Relaxed structures: YCo2Al2

In YCo2Al2, every Co atom was replaced by Fe or Rh. Each began in the structure of YCo2Al2, and the atoms and the lattice relaxed within its symmetry.

YCo2Al2 (I4/mmm), relaxed in PBEsol (our DFT code):
{"group": "I4/mmm", "cell": {"a": 3.918, "c": 10.15}, "sites": [["Al", "4d", 0, 0.5, 0.25], ["Co", "4e", 0, 0, 0.3926], ["Y", "2a", 0, 0, 0]]}

YCo2Al2 (I4/mmm), relaxed in vdW-DF-cx (VASP):
{"group": "I4/mmm", "cell": {"a": 3.919, "c": 10.199}, "sites": [["Al", "4d", 0, 0.5, 0.25], ["Co", "4e", 0, 0, 0.3928], ["Y", "2a", 0, 0, 0]]}

YCo2Al2 (I4/mmm), relaxed in mBEEF (VASP):
{"group": "I4/mmm", "cell": {"a": 3.939, "c": 10.097}, "sites": [["Al", "4d", 0, 0.5, 0.25], ["Co", "4e", 0, 0, 0.3924], ["Y", "2a", 0, 0, 0]]}

YCo2Al2 (I4/mmm), relaxed in HSE06 (our DFT code):
{"group": "I4/mmm", "cell": {"a": 3.934, "c": 10.142}, "sites": [["Al", "4d", 0, 0.5, 0.25], ["Co", "4e", 0, 0, 0.3948], ["Y", "2a", 0, 0, 0]]}

YFe2Al2 (I4/mmm), spin-polarized, relaxed in r2SCAN (our DFT code):
{"group": "I4/mmm", "cell": {"a": 4.06, "c": 10.338}, "sites": [["Al", "4d", 0, 0.5, 0.25], ["Fe", "4e", 0, 0, 0.3968], ["Y", "2a", 0, 0, 0]]}

YFe2Al2 (I4/mmm), spin-polarized, relaxed in PBEsol (our DFT code):
{"group": "I4/mmm", "cell": {"a": 4.029, "c": 9.776}, "sites": [["Al", "4d", 0, 0.5, 0.25], ["Fe", "4e", 0, 0, 0.3948], ["Y", "2a", 0, 0, 0]]}

YFe2Al2 (I4/mmm), spin-polarized, relaxed in vdW-DF-cx (VASP):
{"group": "I4/mmm", "cell": {"a": 4.034, "c": 9.801}, "sites": [["Al", "4d", 0, 0.5, 0.25], ["Fe", "4e", 0, 0, 0.3948], ["Y", "2a", 0, 0, 0]]}

YFe2Al2 (I4/mmm), spin-polarized, relaxed in mBEEF (VASP):
{"group": "I4/mmm", "cell": {"a": 4.032, "c": 10.336}, "sites": [["Al", "4d", 0, 0.5, 0.25], ["Fe", "4e", 0, 0, 0.3977], ["Y", "2a", 0, 0, 0]]}

YFe2Al2 (I4/mmm), spin-polarized, relaxed in HSE06 (our DFT code) (doubtful):
{"group": "I4/mmm", "cell": {"a": 4.024, "c": 11.317}, "sites": [["Al", "4d", 0, 0.5, 0.25], ["Fe", "4e", 0, 0, 0.3951], ["Y", "2a", 0, 0, 0]]}

YRh2Al2 (I4/mmm), relaxed in PBEsol (our DFT code):
{"group": "I4/mmm", "cell": {"a": 3.913, "c": 11.364}, "sites": [["Al", "4d", 0, 0.5, 0.25], ["Rh", "4e", 0, 0, 0.3849], ["Y", "2a", 0, 0, 0]]}

YRh2Al2 (I4/mmm), relaxed in vdW-DF-cx (VASP):
{"group": "I4/mmm", "cell": {"a": 3.91, "c": 11.435}, "sites": [["Al", "4d", 0, 0.5, 0.25], ["Rh", "4e", 0, 0, 0.3851], ["Y", "2a", 0, 0, 0]]}

YRh2Al2 (I4/mmm), relaxed in mBEEF (VASP):
{"group": "I4/mmm", "cell": {"a": 3.983, "c": 11.1}, "sites": [["Al", "4d", 0, 0.5, 0.25], ["Rh", "4e", 0, 0, 0.3813], ["Y", "2a", 0, 0, 0]]}

YRh2Al2 (I4/mmm), relaxed in HSE06 (our DFT code):
{"group": "I4/mmm", "cell": {"a": 3.95, "c": 11.285}, "sites": [["Al", "4d", 0, 0.5, 0.25], ["Rh", "4e", 0, 0, 0.3826], ["Y", "2a", 0, 0, 0]]}

YRh2Al2 (I4/mmm), held on the lattice of YCo2Al2, relaxed in r2SCAN (our DFT code):
{"group": "I4/mmm", "cell": {"a": 3.954, "c": 10.122}, "sites": [["Al", "4d", 0, 0.5, 0.25], ["Rh", "4e", 0, 0, 0.3794], ["Y", "2a", 0, 0, 0]]}

YRh2Al2 (I4/mmm), held on the lattice of YCo2Al2, relaxed in PBEsol (our DFT code):
{"group": "I4/mmm", "cell": {"a": 3.918, "c": 10.15}, "sites": [["Al", "4d", 0, 0.5, 0.25], ["Rh", "4e", 0, 0, 0.3807], ["Y", "2a", 0, 0, 0]]}

YRh2Al2 (I4/mmm), held on the lattice of YCo2Al2, relaxed in vdW-DF-cx (VASP):
{"group": "I4/mmm", "cell": {"a": 3.919, "c": 10.2}, "sites": [["Al", "4d", 0, 0.5, 0.25], ["Rh", "4e", 0, 0, 0.381], ["Y", "2a", 0, 0, 0]]}

YRh2Al2 (I4/mmm), held on the lattice of YCo2Al2, relaxed in mBEEF (VASP):
{"group": "I4/mmm", "cell": {"a": 3.94, "c": 10.097}, "sites": [["Al", "4d", 0, 0.5, 0.25], ["Rh", "4e", 0, 0, 0.3788], ["Y", "2a", 0, 0, 0]]}

YRh2Al2 (I4/mmm), held on the lattice of YCo2Al2, relaxed in HSE06 (our DFT code):
{"group": "I4/mmm", "cell": {"a": 3.935, "c": 10.14}, "sites": [["Al", "4d", 0, 0.5, 0.25], ["Rh", "4e", 0, 0, 0.3792], ["Y", "2a", 0, 0, 0]]}
